Orthorhombic ScMgAl from first principles

This crystal was modelled from CaMgAl (Imma) by replacing Ca by Sc.

r2SCAN: meta-GGA DFT (our DFT code), gave the structure
HSE06: hybrid DFT (our DFT code), relaxed for itself

Computing times, on virtual CPUs of a shared AMD EPYC server
Method | k-points | One run
r2SCAN (our DFT code) | 9×9×9 | 62 s on 1 CPU
MS2 (VASP) | 9×9×9 | not given
OFR2 (VASP) | 9×9×9 | not given
HSE06 (our DFT code) | 7×7×7 | 31 s on 4 CPUs
HISS (our DFT code) | 7×7×7 | 31 s on 4 CPUs
One run is the wall time to compute the 6-atom cell from scratch, at fixed geometry with those k-points, plus any analysis of its bands, orbitals and charges, which differs between methods.

The plasma energy is the unscreened one, from the bands' slopes on the Fermi surface, which was sampled on a fine grid of its own, and not on the k-mesh. It is not the plasmon's energy, which is shifted by transitions between bands. Among metals that have been measured, Drude fits to optical data mostly come within 10% of such values for simple and noble metals. They are up to about 40% lower for transition metals and their compounds, and lower still for strongly correlated ones. The mean over directions is a root mean square. The resistivity is only the part that phonons cause in a perfect, ordered crystal, by the Boltzmann equation with harmonic phonons and no thermal expansion. In tests, half of 74 compounds measured 1.1 to 2 times r2SCAN's value, or 1.2 to 2.1 times PBEsol's, in part from their defects. A quarter measured more, carbides often several times as much, and a few about a third less than was computed. The mean over directions is the inverse of the mean conductivity, and is near a polycrystal's value. HSE06 tends to make a metal's bands too wide and its moments too large, so a GGA is often nearer to measurement.

The crystal is orthorhombic (Imma). Its primitive cell in extended XYZ format, in Å:
6
Lattice="-2.764 2.805 3.9303 2.764 -2.805 3.9303 2.764 2.805 -3.9303" pbc="T T T"
Mg 1.382 1.403 1.965
Mg -1.382 1.403 1.965
Al 0 0 0
Al 0 2.805 0
Sc 0 1.403 4.956
Sc 2.764 1.403 -1.026

At 0 K, r2SCAN finds no imaginary vibration in a supercell of 48 atoms.

Formation energy (eV/atom): r2SCAN gives −0.237, HSE06 gives −0.226
Volume per atom (Å³): r2SCAN gives 20.31, HSE06 gives 20.38
Resistivity from phonons at 300 K (mean over directions), in μΩ cm: r2SCAN gives 21.7
Drude plasma energy (mean over directions), in eV: r2SCAN gives 4.34

It has no band gap in r2SCAN, and the states at the Fermi level are mainly Sc d. It has none in HSE06 or HISS either.